Relaxed structures: LiNbO2

In LiNbO2, every Li atom was replaced by Na or K. Each began in the structure of LiNbO2, and the atoms and the lattice relaxed within its symmetry.

NaNbO2 (P63/mmc), relaxed in LDA (GPAW):
{"group": "P6_3/mmc", "cell": {"a": 2.916, "c": 11.322}, "sites": [["Na", "2a", 0, 0, 0], ["Nb", "2d", "1/3", "2/3", 0.75], ["O", "4f", "1/3", "2/3", 0.1372]]}

KNbO2 (P63/mmc), relaxed in LDA (GPAW):
{"group": "P6_3/mmc", "cell": {"a": 2.962, "c": 12.576}, "sites": [["K", "2a", 0, 0, 0], ["Nb", "2d", "1/3", "2/3", 0.75], ["O", "4f", "1/3", "2/3", 0.1502]]}
